Magnetic moments of Fe4Ta4Si7 (I4/mmm)

The starting structure is Materials Project mp-1193899.

Method
VASP relaxed the atoms and the lattice in PBE, with PBE PAW potentials (Si, Fe_pv, Ta_pv), a 520 eV cutoff, Gaussian smearing of 0.1 eV and 6×6×6 k-points along the computed cell's own vectors. The spins are collinear and spin–orbit coupling is left out, so no moment has an orbital part. An atom's moment is the part within a sphere round it, so the atoms' moments needn't add up to the cell's.

Computing times, on virtual CPUs of a shared server
Method | k-points | Work | Runs | Total CPU time
PBE (VASP) | 6×6×6 | 1 cell of 30 atoms, relaxed | 4 | 15 h
A total includes any relaxation, mostly from another method's geometry, and further runs for band edges, spin states, other properties or references, whose cells and meshes can differ.

The PBE formation energy is against the pure elements, each relaxed by the same method, and has no fitted corrections. In a test on known compounds, such values lay typically 0.05 eV per atom from measured enthalpies, and over 0.18 in one case of ten. It doesn't show whether the crystal is stable against other compounds.

Structure
The crystal is tetragonal, I4/mmm (No. 139), with a = 12.536 Å, c = 5.003 Å. These and the sites are of the conventional cell, and the computed one has 30 atoms.

Element | Site | Position | Spin moment in PBE (μB)
Si | 8h | 0.2908, 0.2908, 0 | 0.00
Si | 8i | 0, 0.2991, 0 | 0.00
Si | 8j | 0.0945, 1/2, 0 | 0.00
Si | 4e | 0, 0, 0.2490 | 0.00
Fe | 16k | 0.1499, 0.3501, 1/4 | 0.00
Ta | 8h | 0.1349, 0.1349, 0 | 0.00
Ta | 8j | 0, 0.1920, 1/2 | 0.00

Results
Net spin moment of the 30-atom cell: PBE gives 0.00 μB
Formation energy: PBE gives −0.566 eV/atom
Volume: PBE gives 13.11 Å³ per atom

In PBE the state given has no atom with a moment of 0.1 μB or more, and no gap or one of under 0.1 eV. Its spins started with sizes of 3 μB on Fe. The crystal was first relaxed from a start with parallel spins, and two other patterns of signs were then tried at that geometry. Both ended with much the same moments as the first. An order that wasn't tried may lie lower. The relaxation kept the symmetry of the atoms and their starting spins. Any distortions of under 0.02 Å were then averaged out.